Relaxed structures: InTe

Films of InTe with (101) faces were cut to different thicknesses. Each has the bulk's composition, and bare surfaces. The in-plane lattice was held at the bulk's, and all atoms relaxed.

The (101) surface of InTe (I4/mcm), 5.5 Å film, relaxed in PBE (VASP):
8
Lattice="7.095 -0.0001 0 -1.8417 6.8518 0 0 0 16.5105" pbc="T T F"
Te 4.457 0.417 6.702
Te 0.932 3.609 6.701
In 5.322 5.441 7.256
In 6.242 2.014 8.249
In 2.695 2.014 8.262
In 1.773 5.439 9.254
Te 0.91 0.419 9.81
Te 4.479 3.611 9.808

The (101) surface of InTe (I4/mcm), 8.3 Å film, relaxed in PBE (VASP):
12
Lattice="7.095 -0.0001 0 -1.8417 6.8518 0 0 0 19.2698" pbc="T T F"
Te 0.637 3.049 6.369
In -1.202 6.747 6.788
Te 4.441 0.091 7.257
In 3.108 2.568 7.289
Te 4.458 4.013 9.299
In 5.418 1.346 9.635
In 0.871 4.669 9.635
Te 1.148 1.111 9.97
Te 4.46 0.076 12.013
In 5.357 6.284 11.981
In 3.416 3.206 12.481
Te -0.633 4.023 12.9

The (101) surface of InTe (I4/mcm), 11.0 Å film, relaxed in PBE (VASP):
16
Lattice="7.095 -0.0001 0 -1.8417 6.8518 0 0 0 22.0292" pbc="T T F"
Te 0.73 2.94 6.181
In -1.167 6.746 6.97
Te 4.507 0.09 7.216
In 3.163 2.559 7.265
In 0.59 4.729 9.098
Te 4.326 3.993 9.355
In 5.364 1.343 9.666
Te 1.091 1.24 10.044
Te 2.592 6.815 11.985
In -1.681 6.712 12.363
Te -0.643 4.063 12.674
In 3.093 3.326 12.931
Te 1.018 1.114 14.813
In 0.52 5.497 14.765
In 4.85 1.31 15.06
Te 2.953 5.115 15.848
